Relaxed structures: CdZn3O4

In CdZn3O4, one O atom in 16 (site 2 of 4) was replaced by N or P. All runs used one cell of 32 atoms, in which the atoms and the lattice relaxed.

N substituting for O (site 2 of 4) in CdZn3O4 (P3m1), 1 in 16, relaxed in PBEsol (VASP):
{"group": "P3m1", "cell": {"a": 6.575, "c": 10.957}, "sites": [["Cd", "1b", "1/3", "2/3", 0.2466], ["Cd", "3d", 0.3312, 0.1656, 0.2417], ["N", "1b", "1/3", "2/3", 0.5679], ["O", "1a", 0, 0, 0.3363], ["O", "1a", 0, 0, 0.8032], ["O", "1b", "1/3", "2/3", 0.045], ["O", "3d", 0.3322, 0.1661, 0.0415], ["O", "3d", 0.3358, 0.1679, 0.5682], ["O", "3d", 0.5002, 0.0003, 0.8073], ["O", "3d", 0.5022, 0.0044, 0.3343], ["Zn", "1a", 0, 0, 0.5139], ["Zn", "1a", 0, 0, 0.983], ["Zn", "1b", "1/3", "2/3", 0.7436], ["Zn", "3d", 0.0013, 0.5007, 0.9861], ["Zn", "3d", 0.0077, 0.5039, 0.5122], ["Zn", "3d", 0.3356, 0.1678, 0.7489]]}

P substituting for O (site 2 of 4) in CdZn3O4 (P3m1), 1 in 16, relaxed in PBEsol (VASP):
{"group": "P3m1", "cell": {"a": 6.655, "c": 11.082}, "sites": [["Cd", "1b", "1/3", "2/3", 0.2518], ["Cd", "3d", 0.3211, 0.1605, 0.2371], ["O", "1a", 0, 0, 0.3392], ["O", "1a", 0, 0, 0.7996], ["O", "1b", "1/3", "2/3", 0.0476], ["O", "3d", 0.3279, 0.164, 0.0403], ["O", "3d", 0.3363, 0.1681, 0.5691], ["O", "3d", 0.5041, 0.0081, 0.8149], ["O", "3d", 0.507, 0.0141, 0.3247], ["P", "1b", "1/3", "2/3", 0.5719], ["Zn", "1a", 0, 0, 0.5158], ["Zn", "1a", 0, 0, 0.9781], ["Zn", "1b", "1/3", "2/3", 0.7733], ["Zn", "3d", 0.3384, 0.1692, 0.7505], ["Zn", "3d", 0.5006, 0.0012, 0.9919], ["Zn", "3d", 0.5151, 0.0303, 0.4991]]}
